Relaxed structures: ZrMn6Sn6

In ZrMn6Sn6, every Zr atom was replaced by Mg, Y or Hf. Each began in the structure of ZrMn6Sn6, and the atoms and the lattice relaxed within its symmetry.

YMn6Sn6 (P6/mmm), spin-polarized, relaxed in PBEsol:
{"group": "P6/mmm", "cell": {"a": 5.371, "c": 8.83}, "sites": [["Mn", "6i", 0, 0.5, 0.2483], ["Sn", "2c", "1/3", "2/3", 0], ["Sn", "2d", "1/3", "2/3", 0.5], ["Sn", "2e", 0, 0, 0.3336], ["Y", "1a", 0, 0, 0]]}

YMn6Sn6 (P6/mmm), held on the lattice of ZrMn6Sn6, spin-polarized, relaxed in PBEsol:
{"group": "P6/mmm", "cell": {"a": 5.322, "c": 8.826}, "sites": [["Mn", "6i", 0, 0.5, 0.2481], ["Sn", "2c", "1/3", "2/3", 0], ["Sn", "2d", "1/3", "2/3", 0.5], ["Sn", "2e", 0, 0, 0.3333], ["Y", "1a", 0, 0, 0]]}
